MnFe5CoGe (Pm)

MnFe5CoGe was built from Fe6CoGe (R-3m) by replacing 16.7% of the Fe by Mn in an ordered pattern.

How was it computed?
The DFT code relaxed the cell in r2SCAN, with the DFT code's soft PAW datasets, plane waves to 500 eV, Gaussian smearing of 0.1 eV. That geometry also served for the hybrid HSE06.

Computing times, on virtual CPUs of a shared AMD EPYC server
Method | k-points | One run
r2SCAN | 8×5×5 | 4 min on 4 CPUs
r2SCAN (second run) | 8×5×5 | 3 min on 4 CPUs
HSE06 | 8×5×5 | 4.8 min on 16 CPUs
HISS | 8×5×5 | 6.4 min on 16 CPUs
One run is the wall time to compute the 16-atom cell from scratch, at fixed geometry with those k-points, plus any analysis of its bands, orbitals and charges, which differs between methods.

r2SCAN tends to overstate a metal's moments. The formation energy's elemental references include antiferromagnetic fcc Mn. HSE06 tends to make a metal's bands too wide and its moments too large, so a GGA is often nearer to measurement. The density of states is a broadened average over interpolated bands, and can be 20% or more from the value at the Fermi level itself. The spins were started parallel, and another order may lie lower.

Where are the atoms?
The crystal is monoclinic (Pm). Its primitive cell in POSCAR format:
MnFe5CoGe
1.0
2.0294 3.515 0
6.1064 -3.5255 -0.0087
2.0426 -1.1793 -6.6857
Mn Fe Co Ge
2 10 2 2
Direct
0.5 0.624 0.6315
0 0.2462 0.261
0 0.1188 0.642
0.5 0.3818 0.3694
0 0.8715 0.3697
0.5 0.7497 0.2489
0.5 0.2459 0.7458
0 0.7577 0.7475
0 0.3754 0.8803
0.5 0.8709 0.8813
0 0.6303 0.1142
0.5 0.1264 0.114
0 0.0009 0.0032
0.5 0.4968 0.0036
0 0.4955 0.4949
0.5 0.0082 0.4926

What does the calculation predict?
Property | r2SCAN | HSE06
Formation energy (eV/atom) | −0.061 | n/a
Spin moment per atom (μB) | 2.23 | 2.46
Volume per atom (Å³) | 11.95 | n/a
Density of states within 0.4 eV of E_F (states/eV per atom) | 0.52 | 0.32

It has no band gap in r2SCAN. It has none in HSE06 or HISS either. PBEsol in a DFT program disagrees on the density of states within 0.4 eV of E_F, giving 0.99 states/eV per atom.

What is known of its stability?
At 0 K, the machine-learned potential MACE-MPA-0 finds no imaginary vibration in a supercell of 32 atoms. Its r2SCAN energy of mixing from Fe6CoGe and Mn6CoGe in the R-3m structure is +14 meV/atom.